Relaxed structures: Au9CuIn2

In Au9CuIn2, one Au atom in 18 (site 3 of 4) was replaced by Ni, Pt or Hg. All runs used one cell of 24 atoms, in which the atoms and the lattice relaxed.

Au9CuIn2 (P4/mmm), relaxed in HISS:
{"group": "P4/mmm", "cell": {"a": 4.136, "c": 12.337}, "sites": [["Au", "1c", 0.5, 0.5, 0], ["Au", "2e", 0, 0.5, 0.5], ["Au", "2h", 0.5, 0.5, 0.3277], ["Au", "4i", 0, 0.5, 0.1568], ["Cu", "1a", 0, 0, 0], ["In", "2g", 0, 0, 0.327]]}

Ni substituting for Au (site 3 of 4) in Au9CuIn2 (P4/mmm), 1 in 18, relaxed in r2SCAN:
{"group": "I4mm", "cell": {"a": 5.801, "c": 24.713}, "sites": [["Au", "2a", 0, 0, 0.001], ["Au", "2a", 0, 0, 0.3368], ["Au", "2a", 0, 0, 0.5026], ["Au", "2a", 0, 0, 0.6637], ["Au", "2a", 0, 0, 0.8319], ["Au", "8c", 0.2445, 0.2445, 0.2466], ["Au", "8c", 0.246, 0.246, 0.0805], ["Au", "8c", 0.2495, 0.2495, 0.9229], ["Cu", "4b", 0, 0.5, 0.0011], ["In", "4b", 0, 0.5, 0.163], ["In", "4b", 0, 0.5, 0.3362], ["Ni", "2a", 0, 0, 0.1634]]}

Ni substituting for Au (site 3 of 4) in Au9CuIn2 (P4/mmm), 1 in 18, relaxed in PBEsol:
{"group": "I4mm", "cell": {"a": 5.76, "c": 24.421}, "sites": [["Au", "2a", 0, 0, 0.0008], ["Au", "2a", 0, 0, 0.3365], ["Au", "2a", 0, 0, 0.5023], ["Au", "2a", 0, 0, 0.6637], ["Au", "2a", 0, 0, 0.8329], ["Au", "8c", 0.2452, 0.2452, 0.247], ["Au", "8c", 0.2463, 0.2463, 0.0803], ["Au", "8c", 0.2498, 0.2498, 0.9226], ["Cu", "4b", 0, 0.5, 0.0011], ["In", "4b", 0, 0.5, 0.1631], ["In", "4b", 0, 0.5, 0.3361], ["Ni", "2a", 0, 0, 0.1633]]}

Ni substituting for Au (site 3 of 4) in Au9CuIn2 (P4/mmm), 1 in 18, relaxed in HSE06:
{"group": "I4mm", "cell": {"a": 5.799, "c": 24.835}, "sites": [["Au", "2a", 0, 0, 0.0011], ["Au", "2a", 0, 0, 0.3361], ["Au", "2a", 0, 0, 0.5021], ["Au", "2a", 0, 0, 0.6638], ["Au", "2a", 0, 0, 0.8329], ["Au", "8c", 0.2454, 0.2454, 0.2471], ["Au", "8c", 0.2466, 0.2466, 0.0807], ["Au", "8c", 0.2495, 0.2495, 0.9222], ["Cu", "4b", 0, 0.5, 0.001], ["In", "4b", 0, 0.5, 0.1633], ["In", "4b", 0, 0.5, 0.3359], ["Ni", "2a", 0, 0, 0.1635]]}

Pt substituting for Au (site 3 of 4) in Au9CuIn2 (P4/mmm), 1 in 18, relaxed in r2SCAN:
{"group": "I4mm", "cell": {"a": 5.79, "c": 25.053}, "sites": [["Au", "2a", 0, 0, 0.0006], ["Au", "2a", 0, 0, 0.3373], ["Au", "2a", 0, 0, 0.5013], ["Au", "2a", 0, 0, 0.6638], ["Au", "2a", 0, 0, 0.8333], ["Au", "8c", 0.2476, 0.2476, 0.2491], ["Au", "8c", 0.2489, 0.2489, 0.0784], ["Au", "8c", 0.2493, 0.2493, 0.9227], ["Cu", "4b", 0, 0.5, 0.4999], ["In", "4b", 0, 0.5, 0.163], ["In", "4b", 0, 0.5, 0.337], ["Pt", "2a", 0, 0, 0.1633]]}

Pt substituting for Au (site 3 of 4) in Au9CuIn2 (P4/mmm), 1 in 18, relaxed in PBEsol:
{"group": "I4mm", "cell": {"a": 5.754, "c": 24.715}, "sites": [["Au", "2a", 0, 0, 0.0006], ["Au", "2a", 0, 0, 0.337], ["Au", "2a", 0, 0, 0.5011], ["Au", "2a", 0, 0, 0.6638], ["Au", "2a", 0, 0, 0.8338], ["Au", "8c", 0.2479, 0.2479, 0.2492], ["Au", "8c", 0.2491, 0.2491, 0.0784], ["Au", "8c", 0.2494, 0.2494, 0.9225], ["Cu", "4b", 0, 0.5, 0.5], ["In", "4b", 0, 0.5, 0.1631], ["In", "4b", 0, 0.5, 0.337], ["Pt", "2a", 0, 0, 0.1634]]}

Pt substituting for Au (site 3 of 4) in Au9CuIn2 (P4/mmm), 1 in 18, relaxed in HSE06:
{"group": "I4mm", "cell": {"a": 5.798, "c": 25.072}, "sites": [["Au", "2a", 0, 0, 0.0007], ["Au", "2a", 0, 0, 0.3369], ["Au", "2a", 0, 0, 0.5012], ["Au", "2a", 0, 0, 0.6639], ["Au", "2a", 0, 0, 0.8334], ["Au", "8c", 0.2476, 0.2476, 0.2491], ["Au", "8c", 0.249, 0.249, 0.0788], ["Au", "8c", 0.2493, 0.2493, 0.9221], ["Cu", "4b", 0, 0.5, 0.4999], ["In", "4b", 0, 0.5, 0.1633], ["In", "4b", 0, 0.5, 0.3368], ["Pt", "2a", 0, 0, 0.1635]]}

Hg substituting for Au (site 3 of 4) in Au9CuIn2 (P4/mmm), 1 in 18, relaxed in r2SCAN:
{"group": "I4mm", "cell": {"a": 5.948, "c": 24.213}, "sites": [["Au", "2a", 0, 0, 0.3354], ["Au", "2a", 0, 0, 0.4986], ["Au", "2a", 0, 0, 0.6632], ["Au", "2a", 0, 0, 0.839], ["Au", "2a", 0, 0, 0.9997], ["Au", "8c", 0.2464, 0.2464, 0.7511], ["Au", "8c", 0.2483, 0.2483, 0.5765], ["Au", "8c", 0.2496, 0.2496, 0.4223], ["Cu", "4b", 0, 0.5, 0.4999], ["Hg", "2a", 0, 0, 0.1645], ["In", "4b", 0, 0.5, 0.1632], ["In", "4b", 0, 0.5, 0.3369]]}

Hg substituting for Au (site 3 of 4) in Au9CuIn2 (P4/mmm), 1 in 18, relaxed in PBEsol:
{"group": "I4mm", "cell": {"a": 5.887, "c": 24.049}, "sites": [["Au", "2a", 0, 0, 0.3358], ["Au", "2a", 0, 0, 0.4987], ["Au", "2a", 0, 0, 0.6632], ["Au", "2a", 0, 0, 0.8387], ["Au", "2a", 0, 0, 0.9996], ["Au", "8c", 0.247, 0.247, 0.751], ["Au", "8c", 0.2485, 0.2485, 0.5767], ["Au", "8c", 0.2496, 0.2496, 0.4222], ["Cu", "4b", 0, 0.5, 0.4999], ["Hg", "2a", 0, 0, 0.1642], ["In", "4b", 0, 0.5, 0.1632], ["In", "4b", 0, 0.5, 0.3368]]}

Hg substituting for Au (site 3 of 4) in Au9CuIn2 (P4/mmm), 1 in 18, relaxed in HSE06:
{"group": "I4mm", "cell": {"a": 5.954, "c": 24.246}, "sites": [["Au", "2a", 0, 0, 0.3354], ["Au", "2a", 0, 0, 0.4988], ["Au", "2a", 0, 0, 0.6636], ["Au", "2a", 0, 0, 0.8382], ["Au", "2a", 0, 0, 0.9996], ["Au", "8c", 0.2469, 0.2469, 0.7509], ["Au", "8c", 0.2484, 0.2484, 0.5773], ["Au", "8c", 0.2495, 0.2495, 0.4217], ["Cu", "4b", 0, 0.5, 0.5], ["Hg", "2a", 0, 0, 0.1645], ["In", "4b", 0, 0.5, 0.1635], ["In", "4b", 0, 0.5, 0.3366]]}

Hg substituting for Au (site 3 of 4) in Au9CuIn2 (P4/mmm), 1 in 18, relaxed in HISS:
{"group": "I4mm", "cell": {"a": 5.94, "c": 24.193}, "sites": [["Au", "2a", 0, 0, 0.3353], ["Au", "2a", 0, 0, 0.4989], ["Au", "2a", 0, 0, 0.6638], ["Au", "2a", 0, 0, 0.8378], ["Au", "2a", 0, 0, 0.9996], ["Au", "8c", 0.2473, 0.2473, 0.7508], ["Au", "8c", 0.2485, 0.2485, 0.5778], ["Au", "8c", 0.2496, 0.2496, 0.4214], ["Cu", "4b", 0, 0.5, 0], ["Hg", "2a", 0, 0, 0.1646], ["In", "4b", 0, 0.5, 0.1637], ["In", "4b", 0, 0.5, 0.3364]]}
